Relaxed structures: Cs2Pt2NiSe4

Films of Cs2Pt2NiSe4 with (110) faces were cut to different thicknesses. Each has the bulk's composition, and bare surfaces. Indices refer to the conventional cell of the ordered crystal (Fmmm). The in-plane lattice was held at the bulk's, and all atoms relaxed.

Cs2Pt2NiSe4 (Fmmm), relaxed in PBEsol:
{"group": "Fmmm", "cell": {"a": 6.678, "b": 10.647, "c": 14.215}, "sites": [["Cs", "8i", 0, 0, 0.3509], ["Ni", "4a", 0, 0, 0], ["Pt", "8e", 0.25, 0.25, 0], ["Se", "16m", 0, 0.1623, 0.1086]]}

Cs2Pt2NiSe4 (Fmmm), relaxed in r2SCAN+rVV10:
{"group": "Fmmm", "cell": {"a": 6.668, "b": 10.713, "c": 14.072}, "sites": [["Cs", "8i", 0, 0, 0.3488], ["Ni", "4a", 0, 0, 0], ["Pt", "8e", 0.25, 0.25, 0], ["Se", "16m", 0, 0.1626, 0.1108]]}

The (110) surface of Cs2Pt2NiSe4 (Fmmm), 5.7 Å film, relaxed in r2SCAN:
18
Lattice="14.5253 0 0 0 6.3434 0 0 0 17.6637" pbc="T T F"
Pt 0 4.729 6.869
Cs 2.587 1.634 6.965
Cs 11.938 1.634 6.965
Se 5.671 3.512 7.293
Se 8.855 3.512 7.293
Ni 7.263 2.009 8.027
Pt 7.263 5.187 8.034
Se 1.524 4.846 8.678
Se 13.001 4.846 8.678
Se 5.739 0.526 8.985
Se 8.787 0.526 8.985
Pt 0 0.185 9.63
Ni 0 3.363 9.636
Se 1.592 1.86 10.371
Se 12.933 1.86 10.371
Cs 4.675 3.738 10.699
Cs 9.85 3.738 10.699
Pt 7.263 0.643 10.795

The (110) surface of Cs2Pt2NiSe4 (Fmmm), 5.7 Å film, relaxed in PBEsol:
18
Lattice="14.2165 0 0 0 6.2836 0 0 0 17.6637" pbc="T T F"
Pt 0 4.814 6.906
Cs 2.379 1.755 6.981
Cs 11.838 1.755 6.981
Se 5.533 3.338 7.267
Se 8.684 3.338 7.267
Ni 7.108 1.853 8.005
Pt 7.108 5.011 8.009
Se 1.519 4.922 8.719
Se 12.698 4.922 8.719
Se 5.59 0.399 8.945
Se 8.627 0.399 8.945
Pt 0 0.31 9.655
Ni 0 3.469 9.659
Se 1.576 1.983 10.397
Se 12.641 1.983 10.397
Cs 4.729 3.566 10.683
Cs 9.487 3.566 10.683
Pt 7.108 0.507 10.757

The (110) surface of Cs2Pt2NiSe4 (Fmmm), 5.7 Å film, relaxed in r2SCAN+rVV10:
18
Lattice="14.0745 0 0 0 6.3084 0 0 0 17.6637" pbc="T T F"
Pt 0 4.515 6.601
Cs 2.737 1.426 6.835
Cs 11.337 1.426 6.835
Se 5.448 3.701 7.518
Se 8.627 3.701 7.518
Ni 7.037 2.206 8.28
Pt 7.037 5.373 8.272
Se 1.521 4.612 8.398
Se 12.553 4.612 8.398
Se 5.516 0.73 9.266
Se 8.558 0.73 9.266
Ni 0 3.136 9.384
Pt 0 6.278 9.391
Se 1.589 1.641 10.146
Se 12.485 1.641 10.146
Cs 4.3 3.916 10.829
Cs 9.775 3.916 10.829
Pt 7.037 0.827 11.063

The (110) surface of Cs2Pt2NiSe4 (Fmmm), 8.5 Å film, relaxed in r2SCAN:
27
Lattice="14.5253 0 0 0 6.3434 0 0 0 20.4917" pbc="T T F"
Se 5.702 3.285 6.7
Se 8.823 3.285 6.7
Ni 7.263 1.681 7.276
Cs 2.411 1.766 7.3
Cs 12.114 1.766 7.3
Pt 7.263 5.035 7.35
Pt 0 4.853 7.7
Se 5.688 0.322 8.335
Se 8.837 0.322 8.335
Se 1.647 5.088 9.384
Se 12.878 5.088 9.384
Pt 0 0.41 10.246
Pt 7.263 0.41 10.246
Ni 0 3.581 10.246
Cs 5.123 3.581 10.246
Cs 9.403 3.581 10.246
Se 1.647 2.075 11.108
Se 12.878 2.075 11.108
Se 5.688 0.497 12.157
Se 8.837 0.497 12.157
Pt 0 2.31 12.792
Pt 7.263 2.127 13.142
Cs 2.411 5.397 13.192
Cs 12.114 5.397 13.192
Ni 7.263 5.482 13.215
Se 5.702 3.878 13.792
Se 8.823 3.878 13.792

The (110) surface of Cs2Pt2NiSe4 (Fmmm), 8.5 Å film, relaxed in PBEsol:
27
Lattice="14.2165 0 0 0 6.2836 0 0 0 20.4917" pbc="T T F"
Se 5.568 3.227 6.749
Se 8.649 3.227 6.749
Ni 7.108 1.624 7.301
Cs 2.282 1.771 7.345
Cs 11.934 1.771 7.345
Pt 7.108 4.982 7.395
Pt 0 4.825 7.726
Se 5.529 0.318 8.353
Se 8.687 0.318 8.353
Se 1.646 5.031 9.404
Se 12.571 5.031 9.404
Pt 0 0.406 10.246
Pt 7.108 0.406 10.246
Ni 0 3.548 10.246
Cs 5.025 3.548 10.246
Cs 9.191 3.548 10.246
Se 1.646 2.064 11.088
Se 12.571 2.064 11.088
Se 5.529 0.494 12.138
Se 8.687 0.494 12.138
Pt 0 2.27 12.765
Pt 7.108 2.113 13.097
Cs 2.282 5.324 13.147
Cs 11.934 5.324 13.147
Ni 7.108 5.471 13.191
Se 5.568 3.868 13.743
Se 8.649 3.868 13.743

The (110) surface of Cs2Pt2NiSe4 (Fmmm), 8.5 Å film, relaxed in r2SCAN+rVV10:
27
Lattice="14.0745 0 0 0 6.3084 0 0 0 20.4917" pbc="T T F"
Se 5.479 3.287 6.706
Se 8.596 3.287 6.706
Ni 7.037 1.684 7.283
Cs 2.267 1.766 7.294
Cs 11.808 1.766 7.294
Pt 7.037 5.031 7.357
Pt 0 4.828 7.707
Se 5.459 0.339 8.344
Se 8.616 0.339 8.344
Se 1.65 5.061 9.385
Se 12.424 5.061 9.385
Pt 0 0.407 10.246
Pt 7.037 0.407 10.246
Ni 0 3.562 10.246
Cs 4.973 3.562 10.246
Cs 9.102 3.562 10.246
Se 1.65 2.062 11.106
Se 12.424 2.062 11.106
Se 5.459 0.475 12.147
Se 8.616 0.475 12.147
Pt 0 2.295 12.785
Pt 7.037 2.092 13.134
Cs 2.267 5.358 13.198
Ni 7.037 5.439 13.209
Cs 11.808 5.358 13.198
Se 5.479 3.836 13.786
Se 8.596 3.836 13.786

The (110) surface of Cs2Pt2NiSe4 (Fmmm), 11.3 Å film, relaxed in r2SCAN:
36
Lattice="14.5253 0 0 0 6.3434 0 0 0 23.3197" pbc="T T F"
Se 5.703 3.339 6.947
Se 8.822 3.339 6.947
Cs 2.473 1.737 7.186
Cs 12.053 1.737 7.186
Pt 0 4.783 7.35
Ni 7.263 1.731 7.53
Pt 7.263 5.088 7.605
Se 5.693 0.372 8.606
Se 8.832 0.372 8.606
Se 1.618 5.021 9.07
Se 12.907 5.021 9.07
Pt 0 0.352 9.947
Ni 0 3.545 9.99
Cs 5.085 3.611 10.45
Cs 9.441 3.611 10.45
Pt 7.263 0.463 10.514
Se 1.559 2.038 10.875
Se 12.967 2.038 10.875
Se 5.704 0.572 12.445
Se 8.821 0.572 12.445
Pt 0 2.147 12.806
Cs 2.178 5.342 12.87
Cs 12.347 5.342 12.87
Ni 7.263 5.408 13.33
Pt 7.263 2.258 13.373
Se 5.644 3.932 14.249
Se 8.881 3.932 14.249
Se 1.569 2.238 14.714
Se 12.956 2.238 14.714
Pt 0 3.865 15.714
Ni 0 0.879 15.789
Pt 7.263 4.17 15.97
Cs 4.79 0.873 16.133
Cs 9.735 0.873 16.133
Se 1.56 5.614 16.372
Se 12.966 5.614 16.372

The (110) surface of Cs2Pt2NiSe4 (Fmmm), 11.3 Å film, relaxed in PBEsol:
36
Lattice="14.2165 0 0 0 6.2836 0 0 0 23.3197" pbc="T T F"
Se 5.566 3.229 7.002
Se 8.65 3.229 7.002
Cs 2.319 1.75 7.238
Cs 11.898 1.75 7.238
Pt 0 4.748 7.442
Ni 7.108 1.616 7.537
Pt 7.108 4.988 7.644
Se 5.533 0.321 8.61
Se 8.683 0.321 8.61
Se 1.63 4.993 9.134
Se 12.586 4.993 9.134
Pt 0 0.366 9.991
Ni 0 3.549 10.049
Pt 7.108 0.401 10.503
Cs 4.995 3.546 10.465
Cs 9.221 3.546 10.465
Se 1.551 2.048 10.904
Se 12.665 2.048 10.904
Se 5.557 0.537 12.415
Se 8.659 0.537 12.415
Pt 0 2.184 12.816
Cs 2.113 5.323 12.855
Cs 12.103 5.323 12.855
Pt 7.108 2.219 13.328
Ni 7.108 5.32 13.271
Se 5.478 3.876 14.185
Se 8.739 3.876 14.185
Se 1.575 2.264 14.71
Se 12.641 2.264 14.71
Pt 0 3.881 15.676
Ni 0 0.969 15.783
Pt 7.108 4.121 15.878
Cs 4.789 0.835 16.082
Cs 9.427 0.835 16.082
Se 1.542 5.64 16.318
Se 12.674 5.64 16.318

The (110) surface of Cs2Pt2NiSe4 (Fmmm), 11.3 Å film, relaxed in r2SCAN+rVV10:
36
Lattice="14.0745 0 0 0 6.3084 0 0 0 23.3197" pbc="T T F"
Se 5.479 3.383 7.005
Se 8.595 3.383 7.005
Cs 2.36 1.688 7.145
Cs 11.714 1.688 7.145
Pt 0 4.709 7.33
Ni 7.037 1.777 7.586
Pt 7.037 5.128 7.662
Se 5.464 0.431 8.669
Se 8.61 0.431 8.669
Se 1.623 4.952 9.041
Se 12.451 4.952 9.041
Pt 0 0.306 9.913
Ni 0 3.486 9.962
Cs 4.931 3.637 10.495
Cs 9.143 3.637 10.495
Pt 7.037 0.509 10.568
Se 1.565 1.982 10.835
Se 12.51 1.982 10.835
Se 5.472 0.614 12.485
Se 8.602 0.614 12.485
Pt 0 2.087 12.752
Cs 2.106 5.267 12.824
Cs 11.968 5.267 12.824
Pt 7.037 2.289 13.407
Ni 7.037 5.418 13.357
Se 5.414 3.952 14.279
Se 8.661 3.952 14.279
Se 1.573 2.165 14.651
Se 12.502 2.165 14.651
Ni 0 0.819 15.734
Pt 0 3.776 15.658
Pt 7.037 4.195 15.99
Cs 4.677 0.908 16.175
Cs 9.398 0.908 16.175
Se 1.558 5.52 16.315
Se 12.516 5.52 16.315
